Relaxed structures: Hf5ZrVN7

The amount of C in Hf5ZrVN7 was varied, by putting it in place of one N atom (site 5 of 7) in cells of 42 and 14 atoms. In each cell the atoms and the lattice relaxed.

C substituting for N (site 5 of 7) in Hf5ZrVN7 (R3m), 4.76% C, spin-polarized, relaxed in PBEsol (doubtful):
42
Lattice="-0.0001 -5.4847 -0.0007 -4.7497 2.7423 0.0015 1.5874 -0.9165 -17.9086" pbc="T T T"
N -1.577 -4.572 -16.643
N -3.162 -1.833 -16.642
N 0.001 -1.829 -16.643
Hf -3.162 -0.003 -15.351
Hf -1.579 -2.745 -15.338
Hf 0.004 -0.003 -15.338
N 0.006 -3.657 -14.032
N -1.582 -0.915 -14.031
N -3.163 1.824 -14.03
Hf -3.164 -1.814 -12.706
Hf 0.017 -1.838 -12.707
Hf -1.594 0.905 -12.706
N -1.58 -2.744 -11.417
C -3.164 -0.002 -11.408
N 0.003 -0.002 -11.417
Zr 0.016 -3.651 -10.044
Zr -1.594 -0.908 -10.045
Zr -3.163 1.811 -10.043
N -3.165 -1.828 -8.747
N 0.005 -1.831 -8.749
N -1.583 0.913 -8.747
V -1.582 -2.737 -7.686
V -0.004 -0.004 -7.686
V -3.162 -0.003 -7.625
N -3.166 -3.65 -6.509
N -0.005 -3.661 -6.51
N -1.575 -0.919 -6.508
Hf -1.58 -4.569 -5.292
Hf -3.166 -1.832 -5.292
Hf -0.001 -1.828 -5.289
N 0.001 -5.484 -3.973
N -1.583 -2.743 -3.972
N -3.165 -0.001 -3.973
Hf 0.002 -3.657 -2.647
Hf -1.584 -0.914 -2.646
Hf -3.165 1.827 -2.646
N -3.166 -1.829 -1.348
N 0 -1.828 -1.348
N -1.582 0.914 -1.348
Hf -1.584 -2.742 -0.04
Hf -3.167 0 -0.04
Hf -0.001 0.001 -0.04

C substituting for N (site 5 of 7) in Hf5ZrVN7 (R3m), 14.3% C, not the ground state, relaxed in PBEsol (doubtful):
14
Lattice="-3.1731 0 0 1.5866 -2.748 0 1.5866 0.916 17.9374" pbc="T T T"
N -1.587 -0.916 1.257
Hf 0 -1.832 2.55
N 0 0 3.844
Hf -1.587 -0.916 5.21
C 0 -1.832 6.506
Zr 0 0 7.871
N 1.587 -0.916 9.209
V 0 -1.832 10.292
N 0 0 11.428
Hf 1.587 -0.916 12.644
N 0 -1.832 13.965
Hf 0 0 15.291
N 1.587 -0.916 16.58
Hf 0 -1.832 17.883
